Relaxed structures: WHfS2Te2

One point defect at a time was put into WHfS2Te2: S vacancy; Te-on-S antisite; Hf vacancy. The perfect cell has 24 atoms. Its lattice was held, and the atoms relaxed.

A neutral S vacancy in WHfS2Te2 (P-6m2), 24-atom cell, relaxed in rev-vdW-DF2 (VASP):
{"group": "P3m1", "cell": {"a": 7.043, "c": 13.074}, "sites": [["Hf", "1c", "2/3", "1/3", 0.9968], ["Hf", "3d", 0.1912, 0.3824, 0.9957], ["S", "1a", 0, 0, 0.954], ["S", "3d", 0.5029, 0.0057, 0.8723], ["S", "3d", 0.5044, 0.0088, 0.1203], ["Te", "1c", "2/3", "1/3", 0.3579], ["Te", "1c", "2/3", "1/3", 0.636], ["Te", "3d", 0.1662, 0.3325, 0.637], ["Te", "3d", 0.1662, 0.3325, 0.3571], ["W", "1a", 0, 0, 0.497], ["W", "3d", 0.0013, 0.5007, 0.497]]}

A neutral Te-on-S antisite in WHfS2Te2 (P-6m2), 24-atom cell, relaxed in rev-vdW-DF2 (VASP):
{"group": "P3m1", "cell": {"a": 7.043, "c": 13.074}, "sites": [["Hf", "1c", "2/3", "1/3", 0.0045], ["Hf", "3d", 0.1699, 0.3399, 0.9885], ["S", "1a", 0, 0, 0.8774], ["S", "3d", 0.0051, 0.5025, 0.1139], ["S", "3d", 0.5031, 0.0061, 0.8741], ["Te", "1a", 0, 0, 0.1405], ["Te", "1c", "2/3", "1/3", 0.3626], ["Te", "1c", "2/3", "1/3", 0.645], ["Te", "3d", 0.1662, 0.3323, 0.6433], ["Te", "3d", 0.1681, 0.3362, 0.3648], ["W", "1a", 0, 0, 0.5027], ["W", "3d", 0.5014, 0.0027, 0.5045]]}

A neutral Hf vacancy in WHfS2Te2 (P-6m2), 24-atom cell, relaxed in rev-vdW-DF2 (VASP):
{"group": "Amm2", "cell": {"a": 13.074, "b": 7.043, "c": 12.199}, "sites": [["Hf", "2a", 0, 0, 0.3336], ["Hf", "4d", 0, 0.2401, 0.0733], ["S", "4c", 0.0818, 0, 0.6906], ["S", "4c", 0.1203, 0, 0.1626], ["S", "8f", 0.1237, 0.226, 0.4233], ["Te", "4c", 0.3591, 0, 0.3315], ["Te", "4c", 0.3594, 0, 0.8321], ["Te", "8f", 0.3599, 0.25, 0.5819], ["W", "2b", 0.5, 0, 0.1655], ["W", "2b", 0.5, 0, 0.6656], ["W", "4e", 0.5, 0.2487, 0.4148]]}
